Relaxed structures: NaF

One point defect at a time was put into NaF: Na vacancy; F interstitial; Na interstitial. The perfect cell has 32 atoms. Its lattice was held, and the atoms relaxed.

A neutral Na vacancy in NaF (Fm-3m), 32-atom cell, spin-polarized, relaxed in PBEsol (Quantum ESPRESSO):
{"group": "Im-3m", "cell": {"a": 9.291}, "sites": [["F", "8c", 0.25, 0.25, 0.25], ["F", "12d", 0, 0.25, 0.5], ["F", "12e", 0, 0, 0.2636], ["Na", "6b", 0, 0, 0.5], ["Na", "24h", 0, 0.2458, 0.2458]]}

A neutral F interstitial in NaF (Fm-3m), 32-atom cell, spin-polarized, relaxed in PBEsol (Quantum ESPRESSO):
{"group": "R3m", "cell": {"a": 13.14, "c": 8.046}, "sites": [["F", "3a", 0, 0, 0.3776], ["F", "3a", 0, 0, 0.6113], ["F", "9b", 0.0001, 0.5, 0.4979], ["F", "9b", 0.0869, 0.1739, 0.1566], ["F", "9b", 0.1731, 0.0865, 0.839], ["F", "18c", 0, 0.2507, 0.4983], ["Na", "3a", 0, 0, 0.999], ["Na", "9b", 0, 0.5, 0.9982], ["Na", "9b", 0.0898, 0.1797, 0.673], ["Na", "9b", 0.1806, 0.0903, 0.324], ["Na", "18c", 0.0827, 0.4159, 0.6646]]}

A neutral Na interstitial in NaF (Fm-3m), 32-atom cell, spin-polarized, relaxed in PBEsol (Quantum ESPRESSO):
{"group": "I-43m", "cell": {"a": 9.291}, "sites": [["F", "8c", 0.1295, 0.1295, 0.8705], ["F", "24g", 0.1174, 0.3725, 0.6275], ["Na", "2a", 0, 0, 0], ["Na", "8c", 0.1525, 0.1525, 0.1525], ["Na", "24g", 0.1208, 0.1208, 0.624]]}
